Computed properties of AuInTe2 (P-6m2)

AuInTe2 was modelled from AuGaSe2 (P-6m2; itself made from CuS by substitution) by replacing Se by Te, then replacing Ga by In.

Structure relaxed by PBE+D3(BJ) in the program VASP.

Computing times, on virtual CPUs of a shared server
Method | k-points | One run
PBE+D3(BJ) (VASP) | 9×9×2 | 5.3 min on 2 CPUs
r2SCAN+rVV10 (VASP) | 9×9×2 | 22 min on 6 CPUs
One run is the wall time to compute the 12-atom cell from scratch, at fixed geometry with those k-points, plus any analysis of its bands, orbitals and charges, which differs between methods.

A machine-learned potential finds that this structure, once disturbed, distorts and gains at least 195 meV per atom. The density of states is a broadened average over interpolated bands, and can be 20% or more from the value at the Fermi level itself.

Property | PBE+D3(BJ)
Formation energy (eV/atom) | 0.111
Volume per atom (Å³) | 33.64
Density of states within 0.4 eV of E_F (states/eV per atom) | 0.48

It has no band gap in PBE+D3(BJ).

In PBE+D3(BJ) it is unstable against its elements.

The crystal is hexagonal (P-6m2). Its primitive cell in fractional coordinates:
a, b, c = 4.681, 4.681, 21.272 Å; α, β, γ = 90°, 90°, 120°
In 0.3333 0.6667 0.6407
In 0.3333 0.6667 0.3593
In 0.3333 0.6667 0
Te 0.6667 0.3333 0.1483
Te 0.6667 0.3333 0.6994
Te 0.6667 0.3333 0.3006
Te 0.6667 0.3333 0.8517
Te 0.3333 0.6667 0.5
Te 0 0 0
Au 0 0 0.1434
Au 0 0 0.8566
Au 0 0 0.5